Trigonal Hf3Zr2C2N3 from first principles

The starting structure is that of HfN (Fm-3m), with 2/5 of the Hf replaced by Zr and 2/5 of the N replaced by C in one ordered arrangement.

Method
PBE: plane-wave DFT (VASP), gave the structure
MACE-MPA-0: machine-learned potential, relaxed for itself

Computing times, on virtual CPUs of a shared server
Method | k-points | One run
PBE (VASP) | 12×12×12 | 2.1 min on 8 CPUs
LAK (VASP) | 12×12×12 | 4.1 min on 12 CPUs
MACE-MPA-0 | n/a | under 1 s on 1 CPU
One run is the wall time to compute the 10-atom cell from scratch, at fixed geometry with those k-points, plus any analysis of its bands, orbitals and charges, which differs between methods.

The density of states is a broadened average over interpolated bands, and can be 20% or more from the value at the Fermi level itself. The formation energy's elemental references include diamond-cubic C. The k-mesh alone can make changes of about 3% in the density of states, so its trend here is hardly resolved.

Structure
The crystal is trigonal (R3m). Its primitive cell in JSON:
{"lattice_angstrom": [[-3.26, 0.0, 0.0], [1.63, -2.8232, 0.0], [1.63, 0.9411, 13.2959]], "species": ["C", "C", "N", "N", "N", "Zr", "Zr", "Hf", "Hf", "Hf"], "fractional": [[0.2008, 0.1004, 0.3013], [0.3973, 0.6986, 0.0959], [0.5998, 0.2999, 0.8997], [0.7972, 0.8986, 0.6958], [0.0048, 0.5024, 0.5072], [0.1984, 0.5992, 0.7976], [0.5991, 0.7995, 0.3986], [0.0007, 0.0004, 0.0011], [0.402, 0.201, 0.6029], [0.7999, 0.3999, 0.1998]]}

Properties
Method | Formation energy (eV/atom) | Bulk modulus (GPa) | Density of states within 0.4 eV of E_F (states/eV per atom)
PBE | −1.482 | n/a | 0.24
MACE-MPA-0 | −1.497 | 273 | n/a

Stability
At 0 K, MACE-MPA-0 finds no imaginary vibration in a supercell of 40 atoms.